Relaxed structures: GeSb2S4

The crystal structure of GeSb2S4 was changed from R3m to R-3m or I-4m2. The composition was held, and the atoms and the lattice relaxed within each structure's symmetry.

GeSb2S4 (R3m), relaxed in optB88-vdW (SIESTA):
{"group": "R3m", "cell": {"a": 3.94, "c": 37.899}, "sites": [["Ge", "3a", 0, 0, 0.4337], ["S", "3a", 0, 0, 0.1323], ["S", "3a", 0, 0, 0.2877], ["S", "3a", 0, 0, 0.7088], ["S", "3a", 0, 0, 0.8652], ["Sb", "3a", 0, 0, 0.0017], ["Sb", "3a", 0, 0, 0.5707]]}

GeSb2S4 (R-3m), unstable to distortion according to a learned potential, relaxed in r2SCAN+rVV10 (our DFT code):
{"group": "R-3m", "cell": {"a": 3.449, "c": 46.184}, "sites": [["Ge", "3a", 0, 0, 0], ["S", "6c", 0, 0, 0.3036], ["S", "6c", 0, 0, 0.4265], ["Sb", "6c", 0, 0, 0.1293]]}

GeSb2S4 (R-3m), unstable to distortion according to a learned potential, relaxed in optB88-vdW (SIESTA):
{"group": "R-3m", "cell": {"a": 3.571, "c": 44.49}, "sites": [["Ge", "3a", 0, 0, 0], ["S", "6c", 0, 0, 0.3015], ["S", "6c", 0, 0, 0.4244], ["Sb", "6c", 0, 0, 0.1296]]}

GeSb2S4 (I-4m2), unstable to distortion according to a learned potential, relaxed in rVV10 (our DFT code):
{"group": "I-4m2", "cell": {"a": 5.552, "c": 10.979}, "sites": [["Ge", "2a", 0, 0, 0], ["S", "4e", 0, 0, 0.2492], ["S", "4f", 0, 0.5, 0.0011], ["Sb", "2b", 0, 0, 0.5], ["Sb", "2d", 0, 0.5, 0.75]]}

GeSb2S4 (I-4m2), unstable to distortion according to a learned potential, relaxed in optB88-vdW (SIESTA):
{"group": "I-4m2", "cell": {"a": 5.574, "c": 10.976}, "sites": [["Ge", "2a", 0, 0, 0], ["S", "4e", 0, 0, 0.2483], ["S", "4f", 0, 0.5, 0.0029], ["Sb", "2b", 0, 0, 0.5], ["Sb", "2d", 0, 0.5, 0.75]]}
